Crystal record: VSb4 (C2/c)

This crystal was modelled from VP4 (C2/c) by replacing P by Sb.

Method
The geometry is from PBEsol (our DFT code, 420 eV cutoff) under symmetry constraints. Single-point runs followed with rMS-RPBEl (VASP). Values from the machine-learned potential PET-OMat-S and r2SCAN (our DFT code) follow a separate relaxation.

Computing times, on virtual CPUs of a shared AMD EPYC server
Method | k-points | One run
PBEsol (our DFT code) | 6×6×5 | 71 s on 2 CPUs
rMS-RPBEl (VASP) | 6×6×5 | not given
r2SCAN (our DFT code) | 6×6×5 | 2.2 min on 2 CPUs
HSE06 (our DFT code) | 6×6×5 | 72 s on 16 CPUs
PET-OMat-S | n/a | under 1 s on 1 CPU
PBEsol+DMFT (w2dynamics) | 6×6×6 | not given
One run is the wall time to compute the 10-atom cell from scratch, at fixed geometry with those k-points, plus any analysis of its bands, orbitals and charges, which differs between methods. DMFT's k-points and times are for primitive cells, which can have fewer atoms, and one run covers its bands and all the iterations of its loop.

rMS-RPBEl is a regularised meta-GGA “made simple”, meant for molecules on metals. The density of states is a broadened average over interpolated bands, and can be 20% or more from the value at the Fermi level itself. Bulk VSb4 was computed with parallel spins. At its relaxed geometry under PBEsol, the lower of two antiparallel starts ends within 15 meV per magnetic atom, so the true order is left open.

Structure
Monoclinic, C2/c (No. 15), with a = 6.328 Å, b = 12.814 Å, c = 6.738 Å, β = 109.5°
Sb 8f (0.256, 0.0850, 0.159), 8f (0.237, 0.2956, 0.304)
V 4e (0, 0.0548, 3/4)

Properties
Property | Method and value
Formation energy (eV/atom) | PBEsol gives 0.077, PET-OMat-S gives 0.078
Spin moment per atom (μB) | PBEsol gives 0.14, rMS-RPBEl gives 0.29, r2SCAN gives 0.58
Volume per atom (Å³) | PBEsol gives 25.74, PET-OMat-S gives 27.33
Bulk modulus (GPa) | PET-OMat-S gives 37
Density of states at E_F (states/eV per atom) | PBEsol gives 0.55, rMS-RPBEl gives 0.49, r2SCAN gives 0.18

It has no band gap in PBEsol, and the states at the Fermi level are mainly V d. Dynamical mean-field theory (PBEsol+DMFT in w2dynamics; U = 4.9 eV and J = 0.64 eV on V d; a static U of 2 eV on Sb p) describes the paramagnet at 600 K. Such results depend on U and J, and some true Mott insulators stay metals. The paramagnet is a metal whose quasiparticles are damped, so its mass enhancement is rough. It has a mass enhancement of 2.6 and unscreened d moments of up to 1.4 μB.

Stability
At 0 K, r2SCAN finds no imaginary vibration at the zone centre. In PBEsol it is unstable against its elements.